Relaxed structures: IrPdCuAl

A uniaxial stress strained IrPdCuAl along [110]. Positive strain is tensile. The atoms and the rest of the lattice relaxed, so that the only stress is the imposed one.

IrPdCuAl (F-43m), relaxed in GAM (VASP):
{"group": "F-43m", "cell": {"a": 6.046}, "sites": [["Al", "4c", 0.25, 0.25, 0.25], ["Cu", "4d", 0.25, 0.25, 0.75], ["Ir", "4a", 0, 0, 0], ["Pd", "4b", 0, 0, 0.5]]}

IrPdCuAl (F-43m), relaxed in HSE06 (our DFT code):
{"group": "F-43m", "cell": {"a": 5.974}, "sites": [["Al", "4d", 0.25, 0.25, 0.75], ["Cu", "4c", 0.25, 0.25, 0.25], ["Ir", "4a", 0, 0, 0], ["Pd", "4b", 0, 0, 0.5]]}

IrPdCuAl (F-43m), -1% uniaxial strain along [110], relaxed in r2SCAN (our DFT code):
{"group": "Imm2", "cell": {"a": 4.182, "b": 4.22, "c": 6.021}, "sites": [["Al", "2b", 0, 0.5, 0.7501], ["Cu", "2b", 0, 0.5, 0.2499], ["Ir", "2a", 0, 0, 0.0003], ["Pd", "2a", 0, 0, 0.4997]]}

IrPdCuAl (F-43m), -1% uniaxial strain along [110], relaxed in PBEsol (our DFT code):
{"group": "Imm2", "cell": {"a": 4.169, "b": 4.204, "c": 6.007}, "sites": [["Al", "2b", 0, 0.5, 0.7501], ["Cu", "2b", 0, 0.5, 0.2499], ["Ir", "2a", 0, 0, 0.0003], ["Pd", "2a", 0, 0, 0.4997]]}

IrPdCuAl (F-43m), -1% uniaxial strain along [110], relaxed in GAM (VASP):
{"group": "Imm2", "cell": {"a": 4.232, "b": 4.27, "c": 6.087}, "sites": [["Al", "2b", 0, 0.5, 0.7501], ["Cu", "2b", 0, 0.5, 0.2499], ["Ir", "2a", 0, 0, 0.0002], ["Pd", "2a", 0, 0, 0.4998]]}

IrPdCuAl (F-43m), -1% uniaxial strain along [110], relaxed in HSE06 (our DFT code):
{"group": "Imm2", "cell": {"a": 4.182, "b": 4.224, "c": 6.013}, "sites": [["Al", "2b", 0, 0.5, 0.7501], ["Cu", "2b", 0, 0.5, 0.2499], ["Ir", "2a", 0, 0, 0.0004], ["Pd", "2a", 0, 0, 0.4996]]}

IrPdCuAl (F-43m), -0.5% uniaxial strain along [110], relaxed in r2SCAN (our DFT code):
{"group": "Imm2", "cell": {"a": 4.203, "b": 4.222, "c": 5.997}, "sites": [["Al", "2b", 0, 0.5, 0.75], ["Cu", "2b", 0, 0.5, 0.25], ["Ir", "2a", 0, 0, 0.0001], ["Pd", "2a", 0, 0, 0.4998]]}

IrPdCuAl (F-43m), -0.5% uniaxial strain along [110], relaxed in PBEsol (our DFT code):
{"group": "Imm2", "cell": {"a": 4.19, "b": 4.207, "c": 5.98}, "sites": [["Al", "2b", 0, 0.5, 0.7501], ["Cu", "2b", 0, 0.5, 0.25], ["Ir", "2a", 0, 0, 0.0001], ["Pd", "2a", 0, 0, 0.4999]]}

IrPdCuAl (F-43m), -0.5% uniaxial strain along [110], relaxed in GAM (VASP):
{"group": "Imm2", "cell": {"a": 4.253, "b": 4.272, "c": 6.066}, "sites": [["Al", "2b", 0, 0.5, 0.7501], ["Cu", "2b", 0, 0.5, 0.25], ["Ir", "2a", 0, 0, 0.0001], ["Pd", "2a", 0, 0, 0.4999]]}

IrPdCuAl (F-43m), +0.5% uniaxial strain along [110], relaxed in r2SCAN (our DFT code):
{"group": "Imm2", "cell": {"a": 4.226, "b": 4.245, "c": 5.952}, "sites": [["Al", "2b", 0, 0.5, 0.75], ["Cu", "2b", 0, 0.5, 0.25], ["Ir", "2a", 0, 0, 0.0001], ["Pd", "2a", 0, 0, 0.4999]]}

IrPdCuAl (F-43m), +0.5% uniaxial strain along [110], relaxed in PBEsol (our DFT code):
{"group": "Imm2", "cell": {"a": 4.214, "b": 4.232, "c": 5.931}, "sites": [["Al", "2b", 0, 0.5, 0.2499], ["Cu", "2b", 0, 0.5, 0.75], ["Ir", "2a", 0, 0, 0.9999], ["Pd", "2a", 0, 0, 0.5001]]}

IrPdCuAl (F-43m), +0.5% uniaxial strain along [110], relaxed in GAM (VASP):
{"group": "Imm2", "cell": {"a": 4.277, "b": 4.296, "c": 6.027}, "sites": [["Al", "2b", 0, 0.5, 0.75], ["Cu", "2b", 0, 0.5, 0.25], ["Ir", "2a", 0, 0, 0.0001], ["Pd", "2a", 0, 0, 0.4999]]}

IrPdCuAl (F-43m), +0.5% uniaxial strain along [110], relaxed in HSE06 (our DFT code):
{"group": "Imm2", "cell": {"a": 4.224, "b": 4.245, "c": 5.956}, "sites": [["Al", "2b", 0, 0.5, 0.2499], ["Cu", "2b", 0, 0.5, 0.75], ["Ir", "2a", 0, 0, 0.9998], ["Pd", "2a", 0, 0, 0.5002]]}

IrPdCuAl (F-43m), +1% uniaxial strain along [110], relaxed in r2SCAN (our DFT code):
{"group": "Imm2", "cell": {"a": 4.227, "b": 4.266, "c": 5.932}, "sites": [["Al", "2b", 0, 0.5, 0.2499], ["Cu", "2b", 0, 0.5, 0.7501], ["Ir", "2a", 0, 0, 0.9998], ["Pd", "2a", 0, 0, 0.5003]]}

IrPdCuAl (F-43m), +1% uniaxial strain along [110], relaxed in PBEsol (our DFT code):
{"group": "Imm2", "cell": {"a": 4.216, "b": 4.253, "c": 5.909}, "sites": [["Al", "2b", 0, 0.5, 0.2499], ["Cu", "2b", 0, 0.5, 0.7501], ["Ir", "2a", 0, 0, 0.9998], ["Pd", "2a", 0, 0, 0.5003]]}

IrPdCuAl (F-43m), +1% uniaxial strain along [110], other dimensions held, relaxed in r2SCAN (our DFT code):
{"group": "Imm2", "cell": {"a": 4.224, "b": 4.266, "c": 5.974}, "sites": [["Al", "2b", 0, 0.5, 0.2499], ["Cu", "2b", 0, 0.5, 0.7501], ["Ir", "2a", 0, 0, 0.9997], ["Pd", "2a", 0, 0, 0.5003]]}

IrPdCuAl (F-43m), +1% uniaxial strain along [110], other dimensions held, relaxed in PBEsol (our DFT code):
{"group": "Imm2", "cell": {"a": 4.211, "b": 4.253, "c": 5.955}, "sites": [["Al", "2b", 0, 0.5, 0.2499], ["Cu", "2b", 0, 0.5, 0.7501], ["Ir", "2a", 0, 0, 0.9997], ["Pd", "2a", 0, 0, 0.5003]]}

IrPdCuAl (F-43m), +1% uniaxial strain along [110], other dimensions held, relaxed in GAM (VASP):
{"group": "Imm2", "cell": {"a": 4.275, "b": 4.318, "c": 6.046}, "sites": [["Al", "2b", 0, 0.5, 0.2499], ["Cu", "2b", 0, 0.5, 0.7501], ["Ir", "2a", 0, 0, 0.9998], ["Pd", "2a", 0, 0, 0.5002]]}

IrPdCuAl (F-43m), +1% uniaxial strain along [110], other dimensions held, relaxed in HSE06 (our DFT code):
{"group": "Imm2", "cell": {"a": 4.224, "b": 4.266, "c": 5.974}, "sites": [["Al", "2b", 0, 0.5, 0.2499], ["Cu", "2b", 0, 0.5, 0.7501], ["Ir", "2a", 0, 0, 0.9996], ["Pd", "2a", 0, 0, 0.5004]]}
